Relaxed structures: Sn3S5Se

A uniaxial stress strained Sn3S5Se along [11-20]. Positive strain is tensile. The atoms and the rest of the lattice relaxed, so that the only stress is the imposed one.

Sn3S5Se (P3m1), -1% uniaxial strain along [11-20], relaxed in PBE+D3(BJ) (VASP):
{"group": "Cm", "cell": {"a": 6.416, "b": 3.659, "c": 17.57, "beta": 90.11}, "sites": [["S", "2a", 0.0003, 0, 0.7496], ["S", "2a", 0.3329, 0, 0.2529], ["S", "2a", 0.3333, 0, 0.582], ["S", "2a", 0.3335, 0, 0.91], ["S", "2a", 0.5, 0.5, 0.4207], ["Se", "2a", 0.4998, 0.5, 0.0876], ["Sn", "2a", 0.1665, 0.5, 0.337], ["Sn", "2a", 0.1668, 0.5, 0.6659], ["Sn", "2a", 0.1669, 0.5, 0.9943]]}

Sn3S5Se (P3m1), +1% uniaxial strain along [11-20], relaxed in PBE+D3(BJ) (VASP):
{"group": "Cm", "cell": {"a": 6.387, "b": 3.733, "c": 17.445, "beta": 90.08}, "sites": [["S", "2a", 0, 0, 0.4209], ["S", "2a", 0.0003, 0, 0.7497], ["S", "2a", 0.1664, 0.5, 0.253], ["S", "2a", 0.1666, 0.5, 0.582], ["S", "2a", 0.1668, 0.5, 0.9098], ["Se", "2a", 0.4998, 0.5, 0.0875], ["Sn", "2a", 0.3332, 0, 0.3372], ["Sn", "2a", 0.3334, 0, 0.6659], ["Sn", "2a", 0.3335, 0, 0.9941]]}

Sn3S5Se (P3m1), +2% uniaxial strain along [11-20], relaxed in PBE+D3(BJ) (VASP):
{"group": "Cm", "cell": {"a": 6.372, "b": 3.77, "c": 17.375, "beta": 90.13}, "sites": [["S", "2a", 0.0005, 0, 0.7497], ["S", "2a", 0.1661, 0.5, 0.2531], ["S", "2a", 0.1667, 0.5, 0.5819], ["S", "2a", 0.167, 0.5, 0.9096], ["S", "2a", 0.5, 0.5, 0.421], ["Se", "2a", 0.4995, 0.5, 0.0875], ["Sn", "2a", 0.3331, 0, 0.3372], ["Sn", "2a", 0.3336, 0, 0.6659], ["Sn", "2a", 0.3336, 0, 0.994]]}

Sn3S5Se (P3m1), +2% uniaxial strain along [11-20], other dimensions held, relaxed in PBE+D3(BJ) (VASP):
{"group": "Cm", "cell": {"a": 6.402, "b": 3.77, "c": 17.51, "beta": 90.0}, "sites": [["S", "2a", 0.0001, 0, 0.251], ["S", "2a", 0.1665, 0.5, 0.7463], ["S", "2a", 0.1669, 0.5, 0.4174], ["S", "2a", 0.1672, 0.5, 0.0895], ["S", "2a", 0.4997, 0.5, 0.5798], ["Se", "2a", 0.4993, 0.5, 0.9131], ["Sn", "2a", 0.3331, 0, 0.6629], ["Sn", "2a", 0.3335, 0, 0.3341], ["Sn", "2a", 0.3337, 0, 0.0058]]}
